Computed properties of Mn3SnC (R-3m)

This crystal was derived from Mn3SnN (Pm-3m) by replacing N by C.

The DFT code relaxed the cell in PBE, with the DFT code's soft PAW datasets, plane waves to 420 eV, Gaussian smearing of 0.1 eV. That geometry also served for r2SCAN.

Computing times, on virtual CPUs of a shared Intel Xeon (Granite Rapids) server
Method | k-points | One run
PBE | 7×7×7 | 2.1 min on 1 CPU
r2SCAN | 7×7×7 | 2.4 min on 2 CPUs
One run is the wall time to compute the 10-atom cell from scratch, at fixed geometry with those k-points, plus any analysis of its bands, orbitals and charges, which differs between methods.

The formation energy's elemental references include diamond-cubic C and antiferromagnetic fcc Mn. The density of states is a broadened average over interpolated bands, and can be 20% or more from the value at the Fermi level itself. Bulk Mn3SnC was computed with one antiparallel order, which can lower its symmetry. At its relaxed geometry under PBE, the parallel order ends about 65 meV per magnetic atom higher, and no other order was tried. A review of the runs doubts the formation energy from r2SCAN, as the result may owe much to the strain of another method's geometry.

Method | Formation energy (eV/atom) | Volume per atom (Å³) | Density of states within 0.4 eV of E_F (states/eV per atom)
PBE | −0.076 | 12.09 | 0.79
r2SCAN | n/a | n/a | 0.59

It has no band gap in PBE, and the states at the Fermi level are mainly Mn d.

A sample of this composition has been made, with a cell that fits Pm-3m (Gaonkar et al., 2019).

The machine-learned potential MACE-MPA-0 relaxes the crystal into a higher symmetry, or very nearly so.

The crystal is trigonal (R-3m). Its 10-atom cell in fractional coordinates:
a, b, c = 5.666, 5.666, 5.666 Å; α, β, γ = 57.41°, 57.41°, 57.41°
C 0.25 0.25 0.25
C 0.75 0.75 0.75
Mn 0 0.5 0
Mn 0.5 0 0
Mn 0 0 0.5
Mn 0.5 0 0.5
Mn 0 0.5 0.5
Mn 0.5 0.5 0
Sn 0 0 0
Sn 0.5 0.5 0.5